Sr2RuCoO6 (C2/m)

The starting structure is a calculated one from the Alexandria database (agm002364941).

We optimised the atoms and lattice with plane-wave PBEsol in VASP, keeping the symmetry. We then ran r2SCAN (VASP) on the result. For comparison we relaxed it with the machine-learned potential SevenNet-0.

Computing times, on virtual CPUs of a shared Intel Xeon server
Method | k-points | One run
PBEsol (VASP) | 7×7×7 | 69 s on 6 CPUs
r2SCAN (VASP) | 7×7×7 | 7 min on 4 CPUs
MVS (VASP) | 7×7×7 | 7.5 min on 4 CPUs
SevenNet-0 | n/a | under 1 s on 1 CPU
One run is the wall time to compute the 10-atom cell from scratch, at fixed geometry with those k-points, plus any analysis of its bands, orbitals and charges, which differs between methods.

The properties listed below are for a state with no moment on Co. Optical values are for the mean permittivity over polarisations, from direct transitions, broadened by 0.1 eV or more, and lack excitons, local fields and phonons. They have a k-mesh of their own (10×10×10), which can leave them a few per cent off. Free electrons have Gaussian fillings of 0.2 eV here, and an assumed damping of 0.1 eV. In tests on known metals, the reflectance of orange or red light was typically 5 points off, but up to 30 in coloured ones such as copper and gold. In tests on known crystals, the index and extinction at 193 nm were typically 0.1 off, and at times 0.6.

data_Sr2RuCoO6
_symmetry_space_group_name_H-M 'C2/m'
_symmetry_Int_Tables_number 12
_cell_length_a 9.384
_cell_length_b 5.383
_cell_length_c 5.481
_cell_angle_alpha 90
_cell_angle_beta 125.7
_cell_angle_gamma 90
loop_
_atom_site_label
_atom_site_fract_x
_atom_site_fract_y
_atom_site_fract_z
O1 0.2469 0 0.1881
O2 0.0321 0.247 0.2818
Co1 0 0 0
Sr1 0.2512 0 0.7488
Ru1 0 0.5 0.5

Formation energy (eV/atom): PBEsol gives −1.875
Volume per atom (Å³): PBEsol gives 11.24, SevenNet-0 gives 12.47
Reflectance at 589 nm (%): PBEsol gives 37.7, r2SCAN gives 34.4
Refractive index at 589 nm: PBEsol gives 1.56, r2SCAN gives 2.06
Extinction coefficient at 193 nm: PBEsol gives 0.63, r2SCAN gives 0.92
Bulk modulus (GPa): SevenNet-0 gives 109

It has no band gap in PBEsol, and the states at the Fermi level are mainly Ru d, O p and Co d. In GPAW, PBEsol gives a reflectance at 589 nm of 30.3%. PBEsol+DMFT in the program w2dynamics has no result, as its Monte Carlo chains stayed in different states.

At 0 K, SevenNet-0 finds it unstable, with imaginary vibration in a supercell of 80 atoms (down to 46i cm⁻¹).